Relaxed structures: Mn2Ni4InSb

Biaxial strain was applied to Mn2Ni4InSb in the (0001) plane. Positive strain is tensile. Indices refer to the conventional cell of the ordered crystal (R-3m). The atoms and the rest of the lattice relaxed, so that the only stress is the imposed one.

Mn2Ni4InSb (R-3m), -0.5% biaxial strain in the (0001) plane, spin-polarized, relaxed in PBE (VASP):
{"group": "R-3m", "cell": {"a": 4.267, "c": 21.077}, "sites": [["In", "3b", 0, 0, 0.5], ["Mn", "6c", 0, 0, 0.247], ["Ni", "6c", 0, 0, 0.122], ["Ni", "6c", 0, 0, 0.3727], ["Sb", "3a", 0, 0, 0]]}

Mn2Ni4InSb (R-3m), +0.5% biaxial strain in the (0001) plane, spin-polarized, relaxed in PBE (VASP):
{"group": "R-3m", "cell": {"a": 4.31, "c": 20.928}, "sites": [["In", "3b", 0, 0, 0.5], ["Mn", "6c", 0, 0, 0.247], ["Ni", "6c", 0, 0, 0.1226], ["Ni", "6c", 0, 0, 0.372], ["Sb", "3a", 0, 0, 0]]}

Mn2Ni4InSb (R-3m), +1% biaxial strain in the (0001) plane, spin-polarized, relaxed in PBE (VASP):
{"group": "R-3m", "cell": {"a": 4.332, "c": 20.862}, "sites": [["In", "3b", 0, 0, 0.5], ["Mn", "6c", 0, 0, 0.247], ["Ni", "6c", 0, 0, 0.1228], ["Ni", "6c", 0, 0, 0.3718], ["Sb", "3a", 0, 0, 0]]}

Mn2Ni4InSb (R-3m), +1% biaxial strain in the (0001) plane, other dimensions held, spin-polarized, relaxed in PBE (VASP):
{"group": "R-3m", "cell": {"a": 4.332, "c": 21.0}, "sites": [["In", "3b", 0, 0, 0.5], ["Mn", "6c", 0, 0, 0.2469], ["Ni", "6c", 0, 0, 0.1226], ["Ni", "6c", 0, 0, 0.3719], ["Sb", "3a", 0, 0, 0]]}
